Crystal record: TaTiW5Mo (R3m)

TaTiW5Mo was derived from TaNbW5Mo (R3m; itself made from TaW3 by substitution) by replacing Nb by Ti.

Method
r2SCAN: meta-GGA DFT (VASP), gave the structure
PET-OMat-S: machine-learned potential, relaxed for itself

Computing times, on virtual CPUs of a shared Intel Xeon server
Method | k-points | One run
r2SCAN (VASP) | 9×9×9 | not given
r2SCAN (GPAW) | 9×9×9 | 20 min on 8 CPUs
LAK (VASP) | 9×9×9 | not given
PET-OMat-S | n/a | under 1 s on 1 CPU
One run is the wall time to compute the 8-atom cell from scratch, at fixed geometry with those k-points, plus any analysis of its bands, orbitals and charges, which differs between methods.

The density of states is a broadened average over interpolated bands, and can be 20% or more from the value at the Fermi level itself.

Structure
The crystal is trigonal (R3m). Its primitive cell in fractional coordinates:
a, b, c = 4.504, 4.504, 7.78 Å; α, β, γ = 106.83°, 106.83°, 60°
Ti 0.2505 0.2505 0.7516
Mo 0.5008 0.5008 0.5023
Ta 0.9989 0.9989 0.9966
W 0.6245 0.6245 0.8735
W 0.8724 0.8724 0.6173
W 0.1255 0.1255 0.3765
W 0.3776 0.3776 0.1328
W 0.7498 0.7498 0.2493

Stability
At 0 K, PET-OMat-S finds no imaginary vibration in a supercell of 64 atoms.

Properties
Method | Formation energy (eV/atom) | Volume per atom (Å³) | Bulk modulus (GPa) | Density of states at E_F (states/eV per atom)
r2SCAN | −0.060 | 16.10 | n/a | 0.55
PET-OMat-S | −0.067 | 16.28 | 249 | n/a

It has no band gap in r2SCAN.